Computed properties of TaNb4VN6 (P-6)

TaNb4VN6 was derived from Ta5VN6 (P-6; itself made from TaN by substitution) by replacing 80% of the Ta by Nb in an ordered pattern.

Structure relaxed by r2SCAN in the program VASP. Relaxed separately: PBEsol (Quantum ESPRESSO), the machine-learned potential MACE-MPA-0 and LDA (VASP).

Computing times, on virtual CPUs of a shared Intel Xeon server
Method | k-points | One run
r2SCAN (VASP) | 8×8×6 | not given
PBEsol (Quantum ESPRESSO) | 8×8×6 | 2.7 min on 6 CPUs
LDA (VASP) | 8×8×6 | not given
SCAN (VASP) | 8×8×6 | not given
MACE-MPA-0 | n/a | under 1 s on 1 CPU
One run is the wall time to compute the 12-atom cell from scratch, at fixed geometry with those k-points, plus any analysis of its bands, orbitals and charges, which differs between methods.

The density of states is a broadened average over interpolated bands, and can be 20% or more from the value at the Fermi level itself.

Method | Formation energy (eV/atom) | Volume per atom (Å³) | Bulk modulus (GPa) | Density of states within 0.4 eV of E_F (states/eV per atom)
r2SCAN | −1.326 | 11.09 | n/a | 0.20
PBEsol | −1.312 | 10.86 | n/a | 0.22
MACE-MPA-0 | −0.918 | 11.16 | 266 | n/a
LDA | −1.517 | 10.70 | n/a | 0.22

It has no band gap in r2SCAN, and the states at the Fermi level are mainly V d and Nb d.

At 0 K, MACE-MPA-0 finds no imaginary vibration in a supercell of 48 atoms.

data_TaNb4VN6
_symmetry_space_group_name_H-M 'P-6'
_symmetry_Int_Tables_number 174
_cell_length_a 5.178
_cell_length_b 5.178
_cell_length_c 5.731
_cell_angle_alpha 90
_cell_angle_beta 90
_cell_angle_gamma 120
loop_
_atom_site_label
_atom_site_fract_x
_atom_site_fract_y
_atom_site_fract_z
N1 0.0587 0.3308 0.2532
V1 0 0 0.5
Nb1 0.6667 0.3333 0.2488
Nb2 0 0 0
Ta1 0.3333 0.6667 0
Nb3 0.3333 0.6667 0.5